Crystal record: Pb2CdBeTe4 (P3m1)

This crystal was built from Pb2CdZnSe4 (P3m1; itself made from CdSe by substitution) by replacing Zn by Be, then replacing Se by Te.

Our DFT code relaxed the cell in HSE06, with our DFT code's soft PAW datasets, plane waves to 420 eV, Gaussian smearing of 0.02 eV. A copy was also relaxed with r2SCAN (our DFT code) and the machine-learned potential PET-OMat-S.

Computing times, on virtual CPUs of a shared Intel Xeon server
Method | k-points | One run
HSE06 (our DFT code) | 7×7×2 | 3.9 min on 4 CPUs
HSE06 (VASP) | 4×4×1 | not given
r2SCAN (our DFT code) | 7×7×2 | 2.4 min on 1 CPU
MVS (VASP) | 7×7×2 | not given
r2SCAN+rVV10 (VASP) | 7×7×2 | not given
r2SCANh (VASP) | 4×4×1 | not given
PET-OMat-S | n/a | under 1 s on 1 CPU
One run is the wall time to compute the 8-atom cell from scratch, at fixed geometry with those k-points, plus any analysis of its bands, orbitals and charges, which differs between methods. Semilocal runs correct the energies, forces and stresses of HSE06 (VASP) for a coarse k-mesh, and a single run's time leaves them out.

A machine-learned potential finds that this structure, once disturbed, distorts and gains at least 74 meV per atom. Spin-orbit coupling is left out of the properties listed below, though the crystal holds Pb and Te.

The crystal is trigonal, P3m1 (No. 156), with a = 4.408 Å, c = 17.374 Å. Its sites are Be 1b (1/3, 2/3, 0.7719); Te 1b (1/3, 2/3, 0.4366), 1a (0, 0, 0.1443), 1b (1/3, 2/3, 0.9166), 1a (0, 0, 0.7345); Cd 1a (0, 0, 0.9764); Pb 1b (1/3, 2/3, 0.2389), 1a (0, 0, 0.5325).

Property | Method and value
Band gap (eV) | HSE06 gives 0.92, r2SCAN gives 0.70
Formation energy (eV/atom) | HSE06 gives −0.310, r2SCAN gives −0.315, PET-OMat-S gives −0.239
Volume per atom (Å³) | HSE06 gives 36.54, r2SCAN gives 36.55, PET-OMat-S gives 37.19
Harmonic-mean electron mass (m_e) | HSE06 gives 0.540, r2SCAN gives 0.582
Harmonic-mean hole mass (m_e) | HSE06 gives 0.53, r2SCAN gives 0.55
Highest TO phonon at Γ (cm⁻¹) | PET-OMat-S gives 390

In HSE06 the gap is indirect. PBEsol in our DFT code disagrees on the band gap, giving 0.45 eV.

At 0 K, PBEsol in our DFT code finds a vibration that is very soft or unstable.